Crystal record: MgNi6AsP3 (Amm2)

MgNi6AsP3 was derived from MgFe6As4 (P-6m2) by replacing Fe by Ni, then replacing 75% of the As by P in an ordered pattern.

How was it computed?
The geometry is from r2SCAN (VASP, 450 eV cutoff) under symmetry constraints. Values from PBEsol (VASP) and the machine-learned potential MACE-MPA-0 follow a separate relaxation.

Computing times, on virtual CPUs of a shared Intel Xeon server
Method | k-points | One run
r2SCAN (VASP) | 6×6×10 | not given
PBEsol (VASP) | 6×6×10 | not given
r2SCAN-L (VASP) | 6×6×10 | not given
MACE-MPA-0 | n/a | under 1 s on 1 CPU
PBEsol+DMFT (w2dynamics) | 10×6×6 | 9.7 min on 16 CPUs
One run is the wall time to compute the 11-atom cell from scratch, at fixed geometry with those k-points, plus any analysis of its bands, orbitals and charges, which differs between methods. DMFT's k-points and times are for primitive cells, which can have fewer atoms, and one run covers its bands and all the iterations of its loop.

The properties listed below are for a state with no moment on Ni. The formation energy's elemental references include orthorhombic P. The density of states is a broadened average over interpolated bands, and can be 20% or more from the value at the Fermi level itself.

Where are the atoms?
data_MgNi6AsP3
_symmetry_space_group_name_H-M 'Amm2'
_symmetry_Int_Tables_number 38
_cell_length_a 3.447
_cell_length_b 6.732
_cell_length_c 11.504
_cell_angle_alpha 90
_cell_angle_beta 90
_cell_angle_gamma 90
loop_
_atom_site_label
_atom_site_fract_x
_atom_site_fract_y
_atom_site_fract_z
Mg1 0 0 0.9916
Ni1 0 0.2066 0.2745
Ni2 0 0 0.4623
Ni3 0.5 0.3069 0.0972
Ni4 0.5 0 0.8024
P1 0 0 0.6667
P2 0.5 0.2263 0.409
As1 0.5 0 0.1822

What is known of its stability?
At 0 K, MACE-MPA-0 finds no imaginary vibration in a supercell of 22 atoms.

What does the calculation predict?
Property | Method and value
Formation energy (eV/atom) | r2SCAN gives −0.496, PBEsol gives −0.546, MACE-MPA-0 gives −0.477
Volume per atom (Å³) | r2SCAN gives 12.14, PBEsol gives 12.01, MACE-MPA-0 gives 12.29
Bulk modulus (GPa) | MACE-MPA-0 gives 143
Density of states within 0.4 eV of E_F (states/eV per atom) | r2SCAN gives 0.50, PBEsol gives 0.53

It has no band gap in r2SCAN, and the states at the Fermi level are mainly Ni d. Dynamical mean-field theory (PBEsol+DMFT in w2dynamics; U = 8.5 eV and J = 0.93 eV on Ni d; a static U of 2 eV on As p and 2 eV on P p) describes the paramagnet at 600 K. Such results depend on U and J, and some true Mott insulators stay metals. The paramagnet is a Fermi liquid. It has a mass enhancement of 1.2 and no large unscreened d moment.